Crystal record: EuCo2C2 (I4/mcm)

The starting structure is that of BaCo2N2 (I4/mcm), with Ba replaced by Eu, and N replaced by C.

Method
VASP relaxed the atoms and the lattice in PBE+U, with PBE PAW potentials (C, Co, Eu), a 520 eV cutoff, Gaussian smearing of 0.1 eV, U = 6 eV on Eu f and 6×6×6 k-points along the computed cell's own vectors. The spins are collinear and spin–orbit coupling is left out, so no moment has an orbital part. An atom's moment is the part within a sphere round it, so the atoms' moments needn't add up to the cell's. In a test, a search of spin orders like the one below ended with antiparallel spins for three in four known antiferromagnets, and with parallel ones for seven in eight ferromagnets.

Computing times, on virtual CPUs of a shared Intel Xeon server
Method | k-points | Work | Runs | Total CPU time
PBE+U (VASP) | 6×6×6 | 1 cell of 10 atoms, relaxed | 4 | 3.5 h
A total includes any relaxation, mostly from another method's geometry, and further runs for band edges, spin states, other properties or references, whose cells and meshes can differ.

A machine-learned potential finds that the relaxed structure, once disturbed, distorts and gains about 9 meV per atom or more. The PBE+U formation energy is against the pure elements, each relaxed by the same method, and has no fitted corrections. In a test on known compounds, such values lay typically 0.05 eV per atom from measured enthalpies, and over 0.18 in one case of ten.

Structure
The crystal is tetragonal (I4/mcm). Its 10-atom cell in POSCAR format:
EuCo2C2
1.0
-3.0689 3.0689 4.1404
3.0689 -3.0689 4.1404
3.0689 3.0689 -4.1404
C Co Eu
4 4 2
Direct
0.8398 0.3398 0.1796
0.1602 0.6602 0.8204
0.3398 0.1602 0.5
0.6602 0.8398 0.5
0.3662 0.8662 0.2324
0.6338 0.1338 0.7676
0.8662 0.6338 0.5
0.1338 0.3662 0.5
0.75 0.75 0
0.25 0.25 0

Spin moments in μB, in the same order of atoms:
PBE+U: −0.01 −0.01 −0.01 −0.01 0.01 0.01 0.01 0.01 6.69 6.69

Results
Property | Method and value
Net spin moment of the 10-atom cell | PBE+U gives 14.06 μB
Formation energy | PBE+U gives 0.174 eV/atom
Volume | PBE+U gives 15.60 Å³ per atom

In PBE+U the state given has parallel spins, and no gap or one of under 0.1 eV. Its spins started with sizes of 2.5 μB on Co and 7 μB on Eu. The crystal was first relaxed from a start with the spin of Eu opposed to those of the 3d metals, and two other patterns of signs were then tried at that geometry. The first state is the one given. The nearest other had antiparallel spins that cancel, and lay within 1 meV per atom of Eu of it, above or below. So small a difference leaves the true order open. The relaxation kept the symmetry of the atoms and their starting spins. Any distortions of under 0.02 Å were then averaged out.

As the formation energy is positive, the crystal is unstable against its elements in this method.